Orthorhombic CaLa2AgAu5 from first principles

This crystal was built from CaLa2Ag6 (P6/mmm) by replacing 83.3% of the Ag by Au in an ordered pattern.

How was it computed?
Our DFT code relaxed the cell in r2SCAN, with our DFT code's soft PAW datasets, plane waves to 500 eV, Gaussian smearing of 0.1 eV. A copy was also relaxed with the hybrid HSE06 (our DFT code) and PBEsol (our DFT code).

Computing times, on virtual CPUs of a shared AMD EPYC server
Method | k-points | One run
r2SCAN (our DFT code) | 5×5×9 | 1.8 min on 1 CPU
r2SCAN (VASP) | 5×5×9 | not given
PBEsol (our DFT code) | 5×5×9 | 68 s on 1 CPU
r2SCAN+D4+SOC (our DFT code) | 5×5×9 | 2.4 min on 2 CPUs
HSE06 (our DFT code) | 5×5×9 | 66 s on 8 CPUs
One run is the wall time to compute the 9-atom cell from scratch, at fixed geometry with those k-points, plus any analysis of its bands, orbitals and charges, which differs between methods.

HSE06 tends to make a metal's bands too wide and its moments too large, so a GGA is often nearer to measurement. The density of states is a broadened average over interpolated bands, and can be 20% or more from the value at the Fermi level itself.

Where are the atoms?
data_CaLa2AgAu5
_symmetry_space_group_name_H-M 'Amm2'
_symmetry_Int_Tables_number 38
_cell_length_a 3.7
_cell_length_b 14.403
_cell_length_c 8.102
_cell_angle_alpha 90
_cell_angle_beta 90
_cell_angle_gamma 90
loop_
_atom_site_label
_atom_site_fract_x
_atom_site_fract_y
_atom_site_fract_z
Ca1 0 0 0.9875
Au1 0.5 0.336 0.3342
Au2 0.5 0.165 0.1726
Au3 0.5 0 0.6614
Ag1 0.5 0 0.3262
La1 0 0.3284 0.0056

What does the calculation predict?
Property | r2SCAN | HSE06 | PBEsol
Formation energy (eV/atom) | −0.754 | −0.690 | −0.660
Volume per atom (Å³) | 23.99 | 24.29 | 22.91
Bulk modulus (GPa) | n/a | n/a | 72
Density of states within 0.4 eV of E_F (states/eV per atom) | 0.59 | 0.52 | 0.63
Shear modulus (GPa) | n/a | n/a | 15
Debye temperature from elasticity (K) | n/a | n/a | 136

It has no band gap in r2SCAN. It has none in HSE06 either.

What is known of its stability?
At 0 K, PBEsol finds no imaginary vibration at the zone centre, though the machine-learned potential PET-OMat-S finds it unstable, with imaginary vibration in a supercell of 18 atoms (down to 25i cm⁻¹). Its r2SCAN energy of mixing from CaLa2Ag6 and CaLa2Au6 in the P6/mmm structure is −15 meV/atom.